Relaxed structures: Te

In pure Te, every Te atom was replaced by S or Se. Each began in the structure of Te, and the atoms and the lattice relaxed within its symmetry.

Te (P3121), relaxed in PBE+D3 (GPAW):
{"group": "P3_121", "cell": {"a": 4.4, "c": 5.927}, "sites": [["Te", "3a", 0, 0.2773, "2/3"]]}

S (P3121), relaxed in LDA (SIESTA) (doubtful: it relaxed to a cell whose proportions differ from the given one's by over 8%):
{"group": "P3_121", "cell": {"a": 3.885, "c": 4.51}, "sites": [["S", "3a", 0, 0.2221, "2/3"]]}

Se (P3121), relaxed in PBE+D3 (GPAW):
{"group": "P3_121", "cell": {"a": 4.182, "c": 5.121}, "sites": [["Se", "3a", 0, 0.2385, "2/3"]]}
